Relaxed structures: B4CO4

Hydrostatic pressure was applied to B4CO4. The atoms and the lattice relaxed at each pressure.

B4CO4 (I-4), relaxed in r2SCAN (VASP):
{"group": "I-4", "cell": {"a": 5.707, "c": 3.695}, "sites": [["B", "8g", 0.1027, 0.1955, 0.7505], ["C", "2a", 0, 0, 0], ["O", "8g", 0.1114, 0.7165, 0.5392]]}

B4CO4 (I-4), relaxed in PBEsol (VASP):
{"group": "I-4", "cell": {"a": 5.704, "c": 3.691}, "sites": [["B", "8g", 0.1034, 0.1954, 0.7491], ["C", "2a", 0, 0, 0], ["O", "8g", 0.1112, 0.7163, 0.5389]]}

B4CO4 (I-4), at 2.5 GPa, relaxed in r2SCAN (VASP):
{"group": "I-4", "cell": {"a": 5.691, "c": 3.682}, "sites": [["B", "8g", 0.1028, 0.1956, 0.7504], ["C", "2a", 0, 0, 0], ["O", "8g", 0.111, 0.716, 0.5383]]}

B4CO4 (I-4), at 2.5 GPa, relaxed in PBEsol (VASP):
{"group": "I-4", "cell": {"a": 5.687, "c": 3.679}, "sites": [["B", "8g", 0.1035, 0.1955, 0.749], ["C", "2a", 0, 0, 0], ["O", "8g", 0.1108, 0.7157, 0.538]]}

B4CO4 (I-4), at 5 GPa, relaxed in r2SCAN (VASP):
{"group": "I-4", "cell": {"a": 5.675, "c": 3.67}, "sites": [["B", "8g", 0.1029, 0.1957, 0.7503], ["C", "2a", 0, 0, 0], ["O", "8g", 0.1107, 0.7156, 0.5375]]}

B4CO4 (I-4), at 5 GPa, relaxed in PBEsol (VASP):
{"group": "I-4", "cell": {"a": 5.67, "c": 3.666}, "sites": [["B", "8g", 0.1036, 0.1956, 0.749], ["C", "2a", 0, 0, 0], ["O", "8g", 0.1104, 0.7152, 0.537]]}

B4CO4 (I-4), at 10 GPa, relaxed in r2SCAN (VASP):
{"group": "I-4", "cell": {"a": 5.644, "c": 3.647}, "sites": [["B", "8g", 0.1031, 0.1958, 0.7501], ["C", "2a", 0, 0, 0], ["O", "8g", 0.11, 0.7146, 0.5358]]}

B4CO4 (I-4), at 10 GPa, relaxed in PBEsol (VASP):
{"group": "I-4", "cell": {"a": 5.639, "c": 3.643}, "sites": [["B", "8g", 0.1038, 0.1958, 0.7488], ["C", "2a", 0, 0, 0], ["O", "8g", 0.1097, 0.7142, 0.5353]]}
